Crystal record: PtCo3V2Si2 (Pm)

This crystal was derived from PtNi3Ge2Si2 (Pm; itself made from NiSi by substitution) by replacing Ni by Co, then replacing Ge by V.

How was it computed?
The geometry is from r2SCAN (VASP, 500 eV cutoff) under symmetry constraints. Single-point runs followed with LDA (GPAW). Values from PBEsol (VASP) and the machine-learned potential PET-OMat-S follow a separate relaxation.

Computing times, on virtual CPUs of a shared Intel Xeon server
Method | k-points | One run
r2SCAN (VASP) | 7×11×6 | not given
r2SCAN (GPAW) | 7×11×6 | 4.7 min on 8 CPUs
PBEsol (VASP) | 7×11×6 | not given
LDA (GPAW) | 7×11×6 | 6.6 min on 2 CPUs
PET-OMat-S | n/a | under 1 s on 1 CPU
One run is the wall time to compute the 8-atom cell from scratch, at fixed geometry with those k-points, plus any analysis of its bands, orbitals and charges, which differs between methods.

The cell's proportions changed by 40% as it relaxed. The properties listed below are for a state with no moment on Co. The density of states is a broadened average over interpolated bands, and can be 20% or more from the value at the Fermi level itself.

Where are the atoms?
{"space_group": "Pm (No. 6)", "abc_angstrom": [4.934, 3.86, 5.121], "angles": [90, 92.43, 90], "sites": [["Si", "1a", 0.1703, 0, 0.3934], ["Si", "1a", 0.6243, 0, 0.1406], ["Co", "1a", 0.5422, 0, 0.6803], ["Co", "1b", 0.4458, 0.5, 0.3395], ["Co", "1a", 0.042, 0, 0.8127], ["V", "1b", 0.8559, 0.5, 0.6134], ["V", "1b", 0.3773, 0.5, 0.8765], ["Pt", "1b", 0.9423, 0.5, 0.1436]]}

What does the calculation predict?
Formation energy (eV/atom): r2SCAN gives −0.241, PBEsol gives −0.384, PET-OMat-S gives −0.304
Volume per atom (Å³): r2SCAN gives 12.18, PBEsol gives 11.98, PET-OMat-S gives 12.49
Bulk modulus (GPa): PET-OMat-S gives 170
Density of states at E_F (states/eV per atom): r2SCAN gives 0.60, PBEsol gives 0.70, LDA gives 0.67

It has no band gap in r2SCAN, and the states at the Fermi level are mainly Co d and V d.

What is known of its stability?
At 0 K, PET-OMat-S finds no imaginary vibration in a supercell of 64 atoms.